Cs4CrSnBr12 (R-3m)

This crystal was derived from Cs4CrSiF12 (R-3m; itself made from Cs2CrF6 by substitution) by replacing F by Br, then replacing Si by Sn.

Method
Our DFT code relaxed the cell in PBEsol, with our DFT code's soft PAW datasets, plane waves to 420 eV, Gaussian smearing of 0.1 eV. That geometry also served for TM (VASP) and r2SCAN+rVV10 (our DFT code). A copy was also relaxed with the machine-learned potential MACE-MPA-0.

Computing times, on virtual CPUs of a shared Intel Xeon server
Method | k-points | One run
PBEsol (our DFT code) | 5×5×5 | 1.7 min on 6 CPUs
TM (VASP) | 5×5×5 | not given
r2SCAN+rVV10 (our DFT code) | 5×5×5 | 2.3 min on 4 CPUs
HSE06 (our DFT code) | 5×5×5 | 47 min on 16 CPUs
MACE-MPA-0 | n/a | under 1 s on 1 CPU
PBEsol+DMFT (w2dynamics) | 6×6×6 | not given
One run is the wall time to compute the 18-atom cell from scratch, at fixed geometry with those k-points, plus any analysis of its bands, orbitals and charges, which differs between methods. DMFT's k-points and times are for primitive cells, which can have fewer atoms, and one run covers its bands and all the iterations of its loop.

PBEsol often misses the gap of magnetic compounds like this one. The formation energy's elemental references include the Br2 molecule. TM is Tao and Mo's meta-GGA, which comes from an expansion of the density matrix. The density of states is a broadened average over interpolated bands, and can be 20% or more from the value at the Fermi level itself. The spins were started parallel, and another order may lie lower.

Structure
Trigonal, R-3m (No. 166, hexagonal axes), with a = 7.541 Å, c = 36.917 Å
Br 18h (0.0263, 0.5132, 0.1284), 18h (0.3273, 0.1636, 0.0411)
Sn 3a (0, 0, 0)
Cr 3b (0, 0, 1/2)
Cs 6c (0, 0, 0.1261), 6c (0, 0, 0.3762)

Properties
Property | Method and value
Formation energy (eV/atom) | PBEsol gives −1.364, MACE-MPA-0 gives −1.395
Spin moment per atom (μB) | PBEsol gives 0.12, TM gives 0.13, r2SCAN+rVV10 gives 0.15
Volume per atom (Å³) | PBEsol gives 33.67, MACE-MPA-0 gives 38.54
Bulk modulus (GPa) | MACE-MPA-0 gives 8
Density of states within 0.4 eV of E_F (states/eV per atom) | PBEsol gives 0.73, TM gives 0.86, r2SCAN+rVV10 gives 0.88

It has no band gap in PBEsol, and the states at the Fermi level are mainly Br p and Cr d. r2SCAN-L in the program VASP has no result, as it failed a test of convergence. Dynamical mean-field theory (PBEsol+DMFT in w2dynamics; U = 5.7 eV and J = 0.7 eV on Cr d; a static U of 3 eV on Br p) describes the paramagnet at 600 K. Such results depend on U and J, and some true Mott insulators stay metals. The paramagnet is a metal whose carriers scatter strongly off the large moments of Cr, so no mass enhancement is given. It has unscreened d moments of up to 2.4 μB.

Stability
At 0 K, MACE-MPA-0 finds no imaginary vibration in a supercell of 72 atoms.